Relaxed structures: MoGeSi

In MoGeSi, every Ge atom was replaced by C or Pt. Each began in the structure of MoGeSi, and the atoms and the lattice relaxed within its symmetry.

MoPtSi (I4mm), held on the lattice of MoGeSi, relaxed in PBEsol (VASP):
{"group": "I4mm", "cell": {"a": 3.245, "c": 8.01}, "sites": [["Mo", "2a", 0, 0, 0.9939], ["Pt", "2a", 0, 0, 0.6722], ["Si", "2a", 0, 0, 0.3338]]}
